Relaxed structures: Ba2In2O5

Biaxial strain was applied to Ba2In2O5 in the (001) plane. Positive strain is tensile. The atoms and the rest of the lattice relaxed, so that the only stress is the imposed one.

Ba2In2O5 (Ima2), relaxed in r2SCAN (VASP):
{"group": "Ima2", "cell": {"a": 16.709, "b": 6.145, "c": 5.989}, "sites": [["Ba", "8c", 0.1089, 0.5156, 0.5], ["In", "4a", 0, 0, 0.505], ["In", "4b", 0.25, 0.0633, 0.4736], ["O", "4b", 0.25, 0.1325, 0.1306], ["O", "8c", 0.0083, 0.2458, 0.2513], ["O", "8c", 0.1371, 0.5547, 0.0267]]}

Ba2In2O5 (Ima2), -1% biaxial strain in the (001) plane, relaxed in r2SCAN (VASP):
{"group": "Ima2", "cell": {"a": 16.541, "b": 6.085, "c": 6.04}, "sites": [["Ba", "8c", 0.109, 0.014, 0.0023], ["In", "4a", 0, 0, 0.4962], ["In", "4b", 0.25, 0.5619, 0.0264], ["O", "4b", 0.25, 0.6342, 0.3649], ["O", "8c", 0.0088, 0.7453, 0.25], ["O", "8c", 0.1367, 0.0564, 0.4713]]}

Ba2In2O5 (Ima2), -1% biaxial strain in the (001) plane, relaxed in PBEsol (GPAW):
{"group": "Ima2", "cell": {"a": 16.444, "b": 6.072, "c": 6.012}, "sites": [["Ba", "8c", 0.1089, 0.5146, 0.4968], ["In", "4a", 0, 0, 0.5031], ["In", "4b", 0.25, 0.063, 0.4742], ["O", "4b", 0.25, 0.1321, 0.1342], ["O", "8c", 0.0087, 0.2445, 0.2484], ["O", "8c", 0.1367, 0.5573, 0.0317]]}

Ba2In2O5 (Ima2), -0.5% biaxial strain in the (001) plane, relaxed in r2SCAN (VASP):
{"group": "Ima2", "cell": {"a": 16.624, "b": 6.116, "c": 6.014}, "sites": [["Ba", "8c", 0.1089, 0.0148, 0.0011], ["In", "4a", 0, 0, 0.4956], ["In", "4b", 0.25, 0.5627, 0.0264], ["O", "4b", 0.25, 0.6333, 0.3671], ["O", "8c", 0.0085, 0.7456, 0.2494], ["O", "8c", 0.1369, 0.0555, 0.4723]]}

Ba2In2O5 (Ima2), -0.5% biaxial strain in the (001) plane, relaxed in PBEsol (GPAW):
{"group": "Ima2", "cell": {"a": 16.527, "b": 6.103, "c": 5.985}, "sites": [["Ba", "8c", 0.1088, 0.5154, 0.4981], ["In", "4a", 0, 0, 0.5038], ["In", "4b", 0.25, 0.0637, 0.4742], ["O", "4b", 0.25, 0.1314, 0.132], ["O", "8c", 0.0086, 0.2448, 0.2492], ["O", "8c", 0.1369, 0.5566, 0.0304]]}

Ba2In2O5 (Ima2), +0.5% biaxial strain in the (001) plane, relaxed in r2SCAN (VASP):
{"group": "Ima2", "cell": {"a": 16.791, "b": 6.177, "c": 5.964}, "sites": [["Ba", "8c", 0.1089, 0.0164, 0.999], ["In", "4a", 0, 0, 0.4945], ["In", "4b", 0.25, 0.564, 0.0265], ["O", "4b", 0.25, 0.6319, 0.3716], ["O", "8c", 0.0081, 0.746, 0.248], ["O", "8c", 0.1374, 0.054, 0.4741]]}

Ba2In2O5 (Ima2), +0.5% biaxial strain in the (001) plane, relaxed in PBEsol (GPAW):
{"group": "Ima2", "cell": {"a": 16.693, "b": 6.164, "c": 5.933}, "sites": [["Ba", "8c", 0.1088, 0.5171, 0.5004], ["In", "4a", 0, 0, 0.5051], ["In", "4b", 0.25, 0.0648, 0.4741], ["O", "4b", 0.25, 0.1304, 0.1277], ["O", "8c", 0.0082, 0.2453, 0.2506], ["O", "8c", 0.1373, 0.5555, 0.0281]]}

Ba2In2O5 (Ima2), +1% biaxial strain in the (001) plane, relaxed in r2SCAN (VASP):
{"group": "Ima2", "cell": {"a": 16.875, "b": 6.208, "c": 5.939}, "sites": [["Ba", "8c", 0.1089, 0.5172, 0.5019], ["In", "4a", 0, 0, 0.5061], ["In", "4b", 0.25, 0.0647, 0.4735], ["O", "4b", 0.25, 0.1313, 0.1264], ["O", "8c", 0.0078, 0.2462, 0.2526], ["O", "8c", 0.1376, 0.5533, 0.0252]]}

Ba2In2O5 (Ima2), +1% biaxial strain in the (001) plane, relaxed in PBEsol (GPAW):
{"group": "Ima2", "cell": {"a": 16.776, "b": 6.195, "c": 5.908}, "sites": [["Ba", "8c", 0.1088, 0.5179, 0.5015], ["In", "4a", 0, 0, 0.5056], ["In", "4b", 0.25, 0.0653, 0.4742], ["O", "4b", 0.25, 0.13, 0.1257], ["O", "8c", 0.008, 0.2455, 0.2513], ["O", "8c", 0.1376, 0.555, 0.0271]]}

Ba2In2O5 (Ima2), +1% biaxial strain in the (001) plane, other dimensions held, relaxed in r2SCAN (VASP):
{"group": "Ima2", "cell": {"a": 16.875, "b": 6.208, "c": 5.989}, "sites": [["Ba", "8c", 0.1088, 0.5171, 0.5015], ["In", "4a", 0, 0, 0.5058], ["In", "4b", 0.25, 0.0652, 0.4729], ["O", "4b", 0.25, 0.132, 0.1283], ["O", "8c", 0.0077, 0.2462, 0.2524], ["O", "8c", 0.1376, 0.5532, 0.0253]]}

Ba2In2O5 (Ima2), +1% biaxial strain in the (001) plane, other dimensions held, relaxed in PBEsol (GPAW):
{"group": "Ima2", "cell": {"a": 16.776, "b": 6.195, "c": 5.959}, "sites": [["Ba", "8c", 0.1087, 0.0178, 0.9992], ["In", "4a", 0, 0, 0.4947], ["In", "4b", 0.25, 0.566, 0.0264], ["O", "4b", 0.25, 0.6305, 0.3724], ["O", "8c", 0.0079, 0.7454, 0.249], ["O", "8c", 0.1376, 0.0548, 0.4724]]}
